Relaxed structures: VO2

In VO2, the spins of the V atoms were started parallel, alternating in sign from one plane of V to the next, or absent. The atoms, the lattice and the sizes of the moments relaxed in each state.

VO2 (I4/m), spins ferromagnetic, relaxed in PBE (VASP):
{"group": "I4/m", "cell": {"a": 10.124, "c": 2.853}, "sites": [["O", "8h", 0.0435, 0.6617, 0.5], ["O", "8h", 0.1568, 0.2028, 0], ["V", "8h", 0.1376, 0.3224, 0.5]]}

VO2 (I4/m), spins alternating (001) planes, relaxed in PBE (VASP):
{"group": "I4/m", "cell": {"a": 9.917, "c": 2.999}, "sites": [["O", "8h", 0.0295, 0.3339, 0.5], ["O", "8h", 0.1583, 0.791, 0], ["V", "8h", 0.1495, 0.3281, 0]]}

VO2 (I4/m), no spin, relaxed in PBE (VASP):
{"group": "I4/m", "cell": {"a": 10.057, "c": 2.856}, "sites": [["O", "8h", 0.0431, 0.661, 0.5], ["O", "8h", 0.1551, 0.2017, 0], ["V", "8h", 0.1382, 0.3212, 0.5]]}
